Relaxed structures: AlBN2

Biaxial strain was applied to AlBN2 in the (0001) plane. Positive strain is tensile. The atoms and the rest of the lattice relaxed, so that the only stress is the imposed one.

AlBN2 (P3m1), -1.5% biaxial strain in the (0001) plane, relaxed in PBEsol (Quantum ESPRESSO):
{"group": "P3m1", "cell": {"a": 2.808, "c": 4.694}, "sites": [["Al", "1b", "1/3", "2/3", 0.0017], ["B", "1a", 0, 0, 0.4864], ["N", "1a", 0, 0, 0.1629], ["N", "1b", "1/3", "2/3", 0.599]]}

AlBN2 (P3m1), -3% biaxial strain in the (0001) plane, relaxed in PBEsol (Quantum ESPRESSO):
{"group": "P3m1", "cell": {"a": 2.766, "c": 4.718}, "sites": [["Al", "1b", "1/3", "2/3", 0.9994], ["B", "1a", 0, 0, 0.4866], ["N", "1a", 0, 0, 0.1649], ["N", "1b", "1/3", "2/3", 0.5991]]}

AlBN2 (P3m1), -4.5% biaxial strain in the (0001) plane, relaxed in PBEsol (Quantum ESPRESSO):
{"group": "P3m1", "cell": {"a": 2.723, "c": 4.741}, "sites": [["Al", "1b", "1/3", "2/3", 0.9972], ["B", "1a", 0, 0, 0.4868], ["N", "1a", 0, 0, 0.1668], ["N", "1b", "1/3", "2/3", 0.5991]]}

AlBN2 (P3m1), -4.5% biaxial strain in the (0001) plane, other dimensions held, relaxed in PBEsol (Quantum ESPRESSO):
{"group": "P3m1", "cell": {"a": 2.723, "c": 4.669}, "sites": [["Al", "1b", "1/3", "2/3", 0.9976], ["B", "1a", 0, 0, 0.4876], ["N", "1a", 0, 0, 0.1658], ["N", "1b", "1/3", "2/3", 0.599]]}
